In4GaSb5 (Cm)

The starting structure is that of InSb (F-43m), with 1/5 of the In replaced by Ga in one ordered arrangement.

Method
PBE: plane-wave DFT (VASP), gave the structure
PET-MAD-S 1.6: machine-learned potential, relaxed for itself

Computing times, on virtual CPUs of a shared server
Method | k-points | One run
PBE (VASP) | 5×5×5 | 7.3 min on 1 CPU
PET-MAD-S 1.6 | n/a | under 1 s on 1 CPU
One run is the wall time to compute the 10-atom cell from scratch, at fixed geometry with those k-points, plus any analysis of its bands, orbitals and charges, which differs between methods.

Properties
Property | PBE | PET-MAD-S 1.6
Formation energy (eV/atom) | −0.122 | −0.231
Volume per atom (Å³) | 35.16 | 33.70
Bulk modulus (GPa) | 38 | 44
Highest TO phonon at Γ (cm⁻¹) | 187 | 199

It has no band gap in PBE.

Stability
At 0 K, PBE finds no imaginary vibration at the zone centre.

Structure
The crystal is monoclinic (Cm). Its primitive cell in POSCAR format:
In4GaSb5
1.0
0 -4.6466 0
-7.6769 2.3233 0.0082
-2.0831 2.3233 -9.8543
Ga In Sb
1 4 5
Direct
0.7996 0.3987 0.2004
0.0027 0.003 0.0023
0.5966 0.7964 0.3967
0.2028 0.5978 0.8079
0.3981 0.2038 0.5925
0.7969 0.1568 0.437
0.402 0.9562 0.8477
0.9904 0.7336 0.2471
0.6023 0.5515 0.6532
0.2087 0.3521 0.0652

In has 4 Sb at 2.86 to 2.88 Å; Ga has 4 Sb at 2.70 to 2.75 Å.